YZn2AlGa (P2221)

This crystal was built from YCu2Ga2 (P4/nmm) by replacing Cu by Zn, then making a 2 + 2 superlattice of Ga and Al (110) planes, then rearranging the Al and Ga atoms into a pattern of space group P2221.

Method
Structure relaxed by r2SCAN in the program VASP. Relaxed separately: the machine-learned potential PET-OMat-S.

Computing times, on virtual CPUs of a shared Intel Xeon server
Method | k-points | One run
r2SCAN (VASP) | 6×6×3 | not given
r2SCAN (GPAW) | 6×6×3 | 27 min on 8 CPUs
r2SCAN-L (VASP) | 6×6×3 | not given
PET-OMat-S | n/a | under 1 s on 1 CPU
One run is the wall time to compute the 20-atom cell from scratch, at fixed geometry with those k-points, plus any analysis of its bands, orbitals and charges, which differs between methods.

The density of states is a broadened average over interpolated bands, and can be 20% or more from the value at the Fermi level itself. The k-mesh alone can make changes of about 3% in the density of states, so its trend here is hardly resolved.

Structure
The crystal is orthorhombic (P2221). Its primitive cell in POSCAR format:
YZn2AlGa
1.0
0 5.7691 -0.0031
0 0.0031 5.7735
10.8345 0 0
Zn Al Ga Y
8 4 4 4
Direct
0 0.9879 0
0.5 0.4988 0
0.5 0.9878 0
0 0.4989 0
0.75 0.2434 0.3575
0.25 0.7434 0.36
0.25 0.2434 0.6425
0.75 0.7434 0.64
0 0.9946 0.5
0.5 0.4922 0.5
0.75 0.2434 0.1347
0.25 0.2434 0.8653
0.5 0.9942 0.5
0 0.4925 0.5
0.25 0.7434 0.1396
0.75 0.7434 0.8604
0.75 0.2434 0.7518
0.25 0.7434 0.7519
0.25 0.2434 0.2482
0.75 0.7434 0.2481

Stability
At 0 K, PET-OMat-S finds no imaginary vibration in a supercell of 80 atoms. In r2SCAN another ordering, of space group P4/nmm, lies 34 meV/atom lower.

Properties
Property | r2SCAN | PET-OMat-S
Formation energy (eV/atom) | −0.471 | −0.409
Volume per atom (Å³) | 18.04 | 18.50
Bulk modulus (GPa) | n/a | 77
Density of states within 0.4 eV of E_F (states/eV per atom) | 0.23 | n/a

It has no band gap in r2SCAN.